Relaxed structures: Co3Ni2Ge2Si3

In Co3Ni2Ge2Si3, every Co atom was replaced by Ru, Ir or Pt. Each began in the structure of Co3Ni2Ge2Si3, and the atoms and the lattice relaxed within its symmetry.

Ir3Ni2Ge2Si3 (Cmmm), held on the lattice of Co3Ni2Ge2Si3, relaxed in PBE+D3(BJ) (VASP):
{"group": "Cmmm", "cell": {"a": 3.853, "b": 22.653, "c": 2.733}, "sites": [["Ge", "4j", 0, 0.2049, 0.5], ["Ir", "2b", 0, 0.5, 0], ["Ir", "4i", 0, 0.0895, 0], ["Ni", "4i", 0, 0.305, 0], ["Si", "2d", 0, 0, 0.5], ["Si", "4j", 0, 0.388, 0.5]]}
